Crystal record: LiInSb (P-3m1)

This crystal was derived from LiInP (P-3m1) by replacing P by Sb.

r2SCAN: meta-GGA DFT (VASP), gave the structure
PBEsol: plane-wave DFT (Quantum ESPRESSO), relaxed for itself
PET-OMat-S: machine-learned potential, relaxed for itself

Computing times, on virtual CPUs of a shared Intel Xeon server
Method | k-points | One run
r2SCAN (VASP) | 7×7×3 | not given
PBEsol (Quantum ESPRESSO) | 7×7×3 | 3.2 min on 1 CPU
r2SCAN+rVV10 (VASP) | 7×7×3 | not given
PET-OMat-S | n/a | under 1 s on 1 CPU
One run is the wall time to compute the 6-atom cell from scratch, at fixed geometry with those k-points, plus any analysis of its bands, orbitals and charges, which differs between methods.

data_LiInSb
_symmetry_space_group_name_H-M 'P-3m1'
_symmetry_Int_Tables_number 164
_cell_length_a 4.547
_cell_length_b 4.547
_cell_length_c 9.28
_cell_angle_alpha 90
_cell_angle_beta 90
_cell_angle_gamma 120
loop_
_atom_site_label
_atom_site_fract_x
_atom_site_fract_y
_atom_site_fract_z
Li1 0.3333 0.6667 0.0941
Sb1 0.6667 0.3333 0.2138
In1 0 0 0.3494

At 0 K, PBEsol finds no imaginary vibration at the zone centre.

Property | r2SCAN | PBEsol | PET-OMat-S
Formation energy (eV/atom) | −0.438 | −0.295 | −0.316
Volume per atom (Å³) | 27.69 | 27.09 | 28.72
Bulk modulus (GPa) | n/a | 35 | 30
Shear modulus (GPa) | n/a | 20 | 16
Debye temperature from elasticity (K) | n/a | 219 | 201
Highest TO phonon at Γ (cm⁻¹) | n/a | 305 | 288

It has no band gap in r2SCAN.